Relaxed structures: LaTeCl

In LaTeCl, every Te atom was replaced by S or Se. Each began in the structure of LaTeCl, and the atoms and the lattice relaxed within its symmetry.

LaTeCl (Pnma), relaxed in r2SCAN:
{"group": "Pnma", "cell": {"a": 8.007, "b": 4.544, "c": 9.472}, "sites": [["Cl", "4c", 0.1349, 0.75, 0.0593], ["La", "4c", 0.2383, 0.25, 0.869], ["Te", "4c", 0.0382, 0.75, 0.6688]]}

LaSCl (Pnma), relaxed in r2SCAN:
{"group": "Pnma", "cell": {"a": 7.45, "b": 4.304, "c": 9.006}, "sites": [["Cl", "4c", 0.1331, 0.75, 0.0629], ["La", "4c", 0.2256, 0.75, 0.3748], ["S", "4c", 0.0372, 0.75, 0.6693]]}

LaSCl (Pnma), relaxed in PBEsol:
{"group": "Pnma", "cell": {"a": 7.319, "b": 4.225, "c": 8.877}, "sites": [["Cl", "4c", 0.1333, 0.75, 0.0618], ["La", "4c", 0.229, 0.75, 0.3718], ["S", "4c", 0.04, 0.75, 0.6715]]}

LaSeCl (Pnma), relaxed in r2SCAN:
{"group": "Pnma", "cell": {"a": 7.645, "b": 4.37, "c": 9.145}, "sites": [["Cl", "4c", 0.1347, 0.75, 0.0601], ["La", "4c", 0.2406, 0.75, 0.3692], ["Se", "4c", 0.0407, 0.75, 0.6715]]}

LaSeCl (Pnma), held on the lattice of LaTeCl, relaxed in r2SCAN:
{"group": "Pnma", "cell": {"a": 8.007, "b": 4.544, "c": 9.472}, "sites": [["Cl", "4c", 0.1366, 0.75, 0.0619], ["La", "4c", 0.2267, 0.75, 0.3795], ["Se", "4c", 0.0324, 0.75, 0.6667]]}

LaSeCl (Pnma), held on the lattice of LaTeCl, relaxed in PBEsol:
{"group": "Pnma", "cell": {"a": 7.882, "b": 4.466, "c": 9.296}, "sites": [["Cl", "4c", 0.1363, 0.75, 0.0601], ["La", "4c", 0.2341, 0.75, 0.3727], ["Se", "4c", 0.0367, 0.75, 0.6689]]}
